Tetragonal MoTi3Nb2N6 from first principles

This crystal was derived from HfTi3Nb2N6 (P4/mmm; itself made from TiN by substitution) by replacing Hf by Mo.

How was it computed?
r2SCAN: meta-GGA DFT (VASP), gave the structure
PBEsol: plane-wave DFT (GPAW), relaxed for itself
PET-OMat-S: machine-learned potential, relaxed for itself

Computing times, on virtual CPUs of a shared Intel Xeon server
Method | k-points | One run
r2SCAN (VASP) | 10×10×3 | not given
r2SCAN (GPAW) | 10×10×3 | 6.4 min on 8 CPUs
PBEsol (GPAW) | 10×10×3 | 2.7 min on 6 CPUs
TPSS (VASP) | 10×10×3 | not given
PET-OMat-S | n/a | under 1 s on 1 CPU
One run is the wall time to compute the 12-atom cell from scratch, at fixed geometry with those k-points, plus any analysis of its bands, orbitals and charges, which differs between methods.

A machine-learned potential finds that this structure, once disturbed, distorts and gains at least 37 meV per atom. The density of states is a broadened average over interpolated bands, and can be 20% or more from the value at the Fermi level itself.

What does the calculation predict?
Property | Method and value
Formation energy (eV/atom) | r2SCAN gives −1.395, PBEsol gives −1.390, PET-OMat-S gives −1.211
Volume per atom (Å³) | r2SCAN gives 10.08, PBEsol gives 9.83, PET-OMat-S gives 10.24
Bulk modulus (GPa) | PET-OMat-S gives 277
Density of states within 0.4 eV of E_F (states/eV per atom) | r2SCAN gives 0.50, PBEsol gives 0.50

It has no band gap in r2SCAN, and the states at the Fermi level are mainly Ti d, Mo d and Nb d.

What is known of its stability?
At 0 K, PET-OMat-S finds it unstable, with imaginary vibration at the zone centre (down to 208i cm⁻¹).

Where are the atoms?
data_MoTi3Nb2N6
_symmetry_space_group_name_H-M 'P4/mmm'
_symmetry_Int_Tables_number 123
_cell_length_a 3.063
_cell_length_b 3.063
_cell_length_c 12.891
_cell_angle_alpha 90
_cell_angle_beta 90
_cell_angle_gamma 90
loop_
_atom_site_label
_atom_site_fract_x
_atom_site_fract_y
_atom_site_fract_z
N1 0 0 0.1724
N2 0.5 0.5 0.3362
N3 0 0 0.5
N4 0.5 0.5 0
Ti1 0 0 0.3397
Ti2 0.5 0.5 0.5
Nb1 0.5 0.5 0.1667
Mo1 0 0 0